Relaxed structures: Ca2HfBiO6

In Ca2HfBiO6, a fraction x of the Ca atoms was replaced by Sr. Every composition used one cell of 10 atoms with 2 of these sites, and the atoms and the lattice relaxed.

SrCaHfBiO6 (Cm), unstable to distortion according to a learned potential, relaxed in PBEsol (VASP):
{"group": "Cm", "cell": {"a": 10.018, "b": 5.879, "c": 5.831, "beta": 124.86}, "sites": [["Bi", "2a", 0.0005, 0, 0.9991], ["Ca", "2a", 0.249, 0, 0.7175], ["Hf", "2a", 0.0002, 0.5, 0.4997], ["O", "2a", 0.2393, 0.5, 0.8416], ["O", "2a", 0.2632, 0, 0.1357], ["O", "4b", 0.0647, 0.248, 0.3358], ["O", "4b", 0.4332, 0.2331, 0.6822], ["Sr", "2a", 0.2521, 0.5, 0.2705]]}

Sr2HfBiO6 (C2/m), unstable to distortion according to a learned potential, relaxed in r2SCAN (VASP):
{"group": "C2/m", "cell": {"a": 10.184, "b": 5.917, "c": 5.948, "beta": 125.18}, "sites": [["Bi", "2a", 0, 0, 0], ["Hf", "2d", 0, 0.5, 0.5], ["O", "4i", 0.2393, 0.5, 0.8346], ["O", "8j", 0.0541, 0.2576, 0.315], ["Sr", "4i", 0.2487, 0, 0.7334]]}

Sr2HfBiO6 (C2/m), unstable to distortion according to a learned potential, relaxed in PBEsol (VASP):
{"group": "C2/m", "cell": {"a": 10.142, "b": 5.899, "c": 5.925, "beta": 125.13}, "sites": [["Bi", "2a", 0, 0, 0], ["Hf", "2d", 0, 0.5, 0.5], ["O", "4i", 0.2389, 0.5, 0.8378], ["O", "8j", 0.0565, 0.2576, 0.3176], ["Sr", "4i", 0.2486, 0, 0.7315]]}
